Relaxed structures: Pt2PdGe4

Films of Pt2PdGe4 were cut with (11-20) or (10-11) faces. Each has the bulk's composition, and bare surfaces. Indices refer to the conventional cell of the ordered crystal (R-3m). The in-plane lattice was held at the bulk's, and all atoms relaxed.

The (10-11) surface of Pt2PdGe4 (R-3m), 10.2 Å film, relaxed in r2SCAN:
21
Lattice="3.9874 0 0 -1.9937 9.0151 0 0 0 22.4349" pbc="T T F"
Ge 0 3.474 6.912
Ge 1.994 7.387 6.942
Pt 0 5.939 7.605
Pt 1.994 2.282 8.076
Pd 0 8.561 8.199
Ge 1.994 4.776 8.459
Ge 0 0.902 9.004
Ge 0 6.878 10.052
Ge 1.994 2.902 10.464
Pt 1.994 5.424 10.974
Pd 1.994 8.13 11.217
Pt 0 1.82 11.461
Ge 0 4.342 11.97
Ge 1.994 0.366 12.383
Ge 1.994 6.342 13.431
Ge 0 2.468 13.976
Pd 0 7.699 14.236
Pt 0 4.962 14.359
Pt 1.994 1.305 14.83
Ge 1.994 3.771 15.523
Ge 1.994 8.872 15.493

The (10-11) surface of Pt2PdGe4 (R-3m), 10.2 Å film, relaxed in PBEsol:
21
Lattice="3.9748 0 0 -1.9874 8.9686 0 0 0 22.4349" pbc="T T F"
Ge 0 3.431 6.935
Ge 1.987 7.38 6.978
Pt 0 5.906 7.586
Pt 1.987 2.26 8.079
Pd 0 8.521 8.187
Ge 1.987 4.76 8.472
Ge 0 0.875 9.034
Ge 0 6.86 10.047
Ge 1.987 2.877 10.469
Pt 1.987 5.405 10.958
Pd 1.987 8.088 11.217
Pt 0 1.802 11.477
Ge 0 4.33 11.966
Ge 1.987 0.347 12.388
Ge 1.987 6.332 13.401
Ge 0 2.447 13.962
Pd 0 7.655 14.248
Pt 0 4.947 14.356
Pt 1.987 1.301 14.849
Ge 1.987 3.776 15.5
Ge 1.987 8.796 15.457
